Relaxed structures: Ga2Al3PSb4

In Ga2Al3PSb4, every Sb atom was replaced by N or Bi. Each began in the structure of Ga2Al3PSb4, and the atoms and the lattice relaxed within its symmetry.

Ga2Al3PSb4 (R3m), relaxed in PBEsol (VASP):
{"group": "R3m", "cell": {"a": 4.249, "c": 52.072}, "sites": [["Al", "3a", 0, 0, 0.2047], ["Al", "3a", 0, 0, 0.5956], ["Al", "3a", 0, 0, 0.8018], ["Ga", "3a", 0, 0, 0.3996], ["Ga", "3a", 0, 0, 0.998], ["P", "3a", 0, 0, 0.55], ["Sb", "3a", 0, 0, 0.1534], ["Sb", "3a", 0, 0, 0.3489], ["Sb", "3a", 0, 0, 0.7506], ["Sb", "3a", 0, 0, 0.9473]]}

Ga2Al3PSb4 (R3m), relaxed in PBEsol+D3(BJ) (our DFT code):
{"group": "R3m", "cell": {"a": 4.199, "c": 51.488}, "sites": [["Al", "3a", 0, 0, 0.1982], ["Al", "3a", 0, 0, 0.4044], ["Al", "3a", 0, 0, 0.7953], ["Ga", "3a", 0, 0, 0.002], ["Ga", "3a", 0, 0, 0.6004], ["P", "3a", 0, 0, 0.4502], ["Sb", "3a", 0, 0, 0.0527], ["Sb", "3a", 0, 0, 0.2493], ["Sb", "3a", 0, 0, 0.651], ["Sb", "3a", 0, 0, 0.8465]]}

Ga2Al3PSb4 (R3m), relaxed in HISS (our DFT code):
{"group": "R3m", "cell": {"a": 4.235, "c": 51.915}, "sites": [["Al", "3a", 0, 0, 0.2044], ["Al", "3a", 0, 0, 0.5958], ["Al", "3a", 0, 0, 0.8018], ["Ga", "3a", 0, 0, 0.3996], ["Ga", "3a", 0, 0, 0.9981], ["P", "3a", 0, 0, 0.5502], ["Sb", "3a", 0, 0, 0.1532], ["Sb", "3a", 0, 0, 0.3489], ["Sb", "3a", 0, 0, 0.7506], ["Sb", "3a", 0, 0, 0.9474]]}

Ga2Al3PSb4 (R3m), relaxed in HSE06 (our DFT code):
{"group": "R3m", "cell": {"a": 4.256, "c": 52.169}, "sites": [["Al", "3a", 0, 0, 0.1981], ["Al", "3a", 0, 0, 0.4043], ["Al", "3a", 0, 0, 0.7956], ["Ga", "3a", 0, 0, 0.002], ["Ga", "3a", 0, 0, 0.6003], ["P", "3a", 0, 0, 0.4499], ["Sb", "3a", 0, 0, 0.0528], ["Sb", "3a", 0, 0, 0.2492], ["Sb", "3a", 0, 0, 0.6511], ["Sb", "3a", 0, 0, 0.8467]]}

Ga2Al3PN4 (R3m), relaxed in r2SCAN (our DFT code):
{"group": "R3m", "cell": {"a": 3.25, "c": 40.84}, "sites": [["Al", "3a", 0, 0, 0.2045], ["Al", "3a", 0, 0, 0.3911], ["Al", "3a", 0, 0, 0.8109], ["Ga", "3a", 0, 0, 0.5996], ["Ga", "3a", 0, 0, 0.9959], ["N", "3a", 0, 0, 0.0443], ["N", "3a", 0, 0, 0.2506], ["N", "3a", 0, 0, 0.6474], ["N", "3a", 0, 0, 0.8571], ["P", "3a", 0, 0, 0.4487]]}

Ga2Al3PN4 (R3m), relaxed in PBEsol (VASP):
{"group": "R3m", "cell": {"a": 3.24, "c": 40.981}, "sites": [["Al", "3a", 0, 0, 0.2047], ["Al", "3a", 0, 0, 0.3908], ["Al", "3a", 0, 0, 0.8113], ["Ga", "3a", 0, 0, 0.5996], ["Ga", "3a", 0, 0, 0.9958], ["N", "3a", 0, 0, 0.0441], ["N", "3a", 0, 0, 0.2508], ["N", "3a", 0, 0, 0.6473], ["N", "3a", 0, 0, 0.8574], ["P", "3a", 0, 0, 0.4483]]}

Ga2Al3PN4 (R3m), relaxed in PBEsol+D3(BJ) (our DFT code):
{"group": "R3m", "cell": {"a": 3.217, "c": 40.737}, "sites": [["Al", "3a", 0, 0, 0.2047], ["Al", "3a", 0, 0, 0.3908], ["Al", "3a", 0, 0, 0.8113], ["Ga", "3a", 0, 0, 0.5996], ["Ga", "3a", 0, 0, 0.9959], ["N", "3a", 0, 0, 0.0441], ["N", "3a", 0, 0, 0.2507], ["N", "3a", 0, 0, 0.6473], ["N", "3a", 0, 0, 0.8574], ["P", "3a", 0, 0, 0.4481]]}

Ga2Al3PN4 (R3m), relaxed in HISS (our DFT code):
{"group": "R3m", "cell": {"a": 3.237, "c": 40.461}, "sites": [["Al", "3a", 0, 0, 0.1895], ["Al", "3a", 0, 0, 0.6085], ["Al", "3a", 0, 0, 0.7956], ["Ga", "3a", 0, 0, 0.004], ["Ga", "3a", 0, 0, 0.4005], ["N", "3a", 0, 0, 0.143], ["N", "3a", 0, 0, 0.3527], ["N", "3a", 0, 0, 0.7493], ["N", "3a", 0, 0, 0.9559], ["P", "3a", 0, 0, 0.5511]]}

Ga2Al3PN4 (R3m), relaxed in HSE06 (our DFT code):
{"group": "R3m", "cell": {"a": 3.251, "c": 40.713}, "sites": [["Al", "3a", 0, 0, 0.1894], ["Al", "3a", 0, 0, 0.6086], ["Al", "3a", 0, 0, 0.7957], ["Ga", "3a", 0, 0, 0.004], ["Ga", "3a", 0, 0, 0.4006], ["N", "3a", 0, 0, 0.1429], ["N", "3a", 0, 0, 0.3527], ["N", "3a", 0, 0, 0.7494], ["N", "3a", 0, 0, 0.9557], ["P", "3a", 0, 0, 0.5511]]}

Ga2Al3PBi4 (R3m), relaxed in PBEsol (VASP):
{"group": "R3m", "cell": {"a": 4.354, "c": 53.498}, "sites": [["Al", "3a", 0, 0, 0.2057], ["Al", "3a", 0, 0, 0.5942], ["Al", "3a", 0, 0, 0.8027], ["Bi", "3a", 0, 0, 0.1544], ["Bi", "3a", 0, 0, 0.3488], ["Bi", "3a", 0, 0, 0.7513], ["Bi", "3a", 0, 0, 0.9463], ["Ga", "3a", 0, 0, 0.3997], ["Ga", "3a", 0, 0, 0.9971], ["P", "3a", 0, 0, 0.5498]]}

Ga2Al3PBi4 (R3m), relaxed in PBEsol+D3(BJ) (our DFT code):
{"group": "R3m", "cell": {"a": 4.303, "c": 52.905}, "sites": [["Al", "3a", 0, 0, 0.1973], ["Al", "3a", 0, 0, 0.4059], ["Al", "3a", 0, 0, 0.7941], ["Bi", "3a", 0, 0, 0.0537], ["Bi", "3a", 0, 0, 0.2486], ["Bi", "3a", 0, 0, 0.6512], ["Bi", "3a", 0, 0, 0.8455], ["Ga", "3a", 0, 0, 0.0029], ["Ga", "3a", 0, 0, 0.6003], ["P", "3a", 0, 0, 0.4504]]}

Ga2Al3PBi4 (R3m), relaxed in HISS (our DFT code):
{"group": "R3m", "cell": {"a": 4.338, "c": 53.242}, "sites": [["Al", "3a", 0, 0, 0.2053], ["Al", "3a", 0, 0, 0.5947], ["Al", "3a", 0, 0, 0.8025], ["Bi", "3a", 0, 0, 0.154], ["Bi", "3a", 0, 0, 0.3487], ["Bi", "3a", 0, 0, 0.7511], ["Bi", "3a", 0, 0, 0.9465], ["Ga", "3a", 0, 0, 0.3997], ["Ga", "3a", 0, 0, 0.9974], ["P", "3a", 0, 0, 0.5502]]}

Ga2Al3PBi4 (R3m), relaxed in HSE06 (our DFT code):
{"group": "R3m", "cell": {"a": 4.364, "c": 53.574}, "sites": [["Al", "3a", 0, 0, 0.2054], ["Al", "3a", 0, 0, 0.5944], ["Al", "3a", 0, 0, 0.8026], ["Bi", "3a", 0, 0, 0.1542], ["Bi", "3a", 0, 0, 0.3487], ["Bi", "3a", 0, 0, 0.7514], ["Bi", "3a", 0, 0, 0.9462], ["Ga", "3a", 0, 0, 0.3998], ["Ga", "3a", 0, 0, 0.9972], ["P", "3a", 0, 0, 0.5501]]}

Ga2Al3PBi4 (R3m), held on the lattice of Ga2Al3PSb4, relaxed in r2SCAN (our DFT code):
{"group": "R3m", "cell": {"a": 4.258, "c": 52.173}, "sites": [["Al", "3a", 0, 0, 0.2057], ["Al", "3a", 0, 0, 0.5943], ["Al", "3a", 0, 0, 0.8026], ["Bi", "3a", 0, 0, 0.1544], ["Bi", "3a", 0, 0, 0.3488], ["Bi", "3a", 0, 0, 0.7513], ["Bi", "3a", 0, 0, 0.9464], ["Ga", "3a", 0, 0, 0.3997], ["Ga", "3a", 0, 0, 0.9972], ["P", "3a", 0, 0, 0.5496]]}

Ga2Al3PBi4 (R3m), held on the lattice of Ga2Al3PSb4, relaxed in PBEsol (VASP):
{"group": "R3m", "cell": {"a": 4.249, "c": 52.055}, "sites": [["Al", "3a", 0, 0, 0.1972], ["Al", "3a", 0, 0, 0.406], ["Al", "3a", 0, 0, 0.7938], ["Bi", "3a", 0, 0, 0.0538], ["Bi", "3a", 0, 0, 0.2485], ["Bi", "3a", 0, 0, 0.6512], ["Bi", "3a", 0, 0, 0.8453], ["Ga", "3a", 0, 0, 0.003], ["Ga", "3a", 0, 0, 0.6003], ["P", "3a", 0, 0, 0.4509]]}

Ga2Al3PBi4 (R3m), held on the lattice of Ga2Al3PSb4, relaxed in PBEsol+D3(BJ) (our DFT code):
{"group": "R3m", "cell": {"a": 4.201, "c": 51.473}, "sites": [["Al", "3a", 0, 0, 0.2065], ["Al", "3a", 0, 0, 0.5937], ["Al", "3a", 0, 0, 0.8029], ["Bi", "3a", 0, 0, 0.155], ["Bi", "3a", 0, 0, 0.3488], ["Bi", "3a", 0, 0, 0.7516], ["Bi", "3a", 0, 0, 0.9461], ["Ga", "3a", 0, 0, 0.3997], ["Ga", "3a", 0, 0, 0.9969], ["P", "3a", 0, 0, 0.5488]]}

Ga2Al3PBi4 (R3m), held on the lattice of Ga2Al3PSb4, relaxed in HISS (our DFT code):
{"group": "R3m", "cell": {"a": 4.236, "c": 51.906}, "sites": [["Al", "3a", 0, 0, 0.1975], ["Al", "3a", 0, 0, 0.4054], ["Al", "3a", 0, 0, 0.7945], ["Bi", "3a", 0, 0, 0.0535], ["Bi", "3a", 0, 0, 0.2488], ["Bi", "3a", 0, 0, 0.6512], ["Bi", "3a", 0, 0, 0.8458], ["Ga", "3a", 0, 0, 0.0026], ["Ga", "3a", 0, 0, 0.6003], ["P", "3a", 0, 0, 0.4503]]}

Ga2Al3PBi4 (R3m), held on the lattice of Ga2Al3PSb4, relaxed in HSE06 (our DFT code):
{"group": "R3m", "cell": {"a": 4.257, "c": 52.158}, "sites": [["Al", "3a", 0, 0, 0.2057], ["Al", "3a", 0, 0, 0.5943], ["Al", "3a", 0, 0, 0.8027], ["Bi", "3a", 0, 0, 0.1544], ["Bi", "3a", 0, 0, 0.3488], ["Bi", "3a", 0, 0, 0.7514], ["Bi", "3a", 0, 0, 0.9463], ["Ga", "3a", 0, 0, 0.3997], ["Ga", "3a", 0, 0, 0.9972], ["P", "3a", 0, 0, 0.5495]]}
